Computed properties of Ti2Zn5Ir (I4/mmm)

This crystal was built from TiIr3 (Pm-3m) by replacing 83.3% of the Ir by Zn in an ordered pattern.

How was it computed?
VASP relaxed the cell in PBEsol, with PBE PAW potentials (Ti_sv, Zn, Ir), a 450 eV cutoff, Gaussian smearing of 0.1 eV. A copy was also relaxed with the machine-learned potential PET-OMAD-S.

Computing times, on virtual CPUs of a shared Intel Xeon server
Method | k-points | One run
PBEsol (VASP) | 9×9×9 | 2.9 min on 1 CPU
PET-OMAD-S | n/a | under 1 s on 1 CPU
One run is the wall time to compute the 8-atom cell from scratch, at fixed geometry with those k-points, plus any analysis of its bands, orbitals and charges, which differs between methods.

The density of states is a broadened average over interpolated bands, and can be 20% or more from the value at the Fermi level itself.

Where are the atoms?
The crystal is tetragonal (I4/mmm). Its primitive cell in POSCAR format:
Ti2Zn5Ir
1.0
4.033 0 3.752
0 3.752 3.752
-4.033 0 3.752
Ti Zn Ir
2 5 1
Direct
0 0 0
0.5 0 0.5
0 0.5 0.5
0.5 0.5 0
0.5 0 0
0 0 0.5
0 0.5 0
0.5 0.5 0.5

What is known of its stability?
At 0 K, PBEsol finds it unstable, with imaginary vibration at the zone centre (down to 34i cm⁻¹).

What does the calculation predict?
Formation energy (eV/atom): PBEsol gives −0.267, PET-OMAD-S gives −0.283
Volume per atom (Å³): PBEsol gives 14.19, PET-OMAD-S gives 14.18
Bulk modulus (GPa): PET-OMAD-S gives 136
Density of states within 0.4 eV of E_F (states/eV per atom): PBEsol gives 0.73

It has no band gap in PBEsol.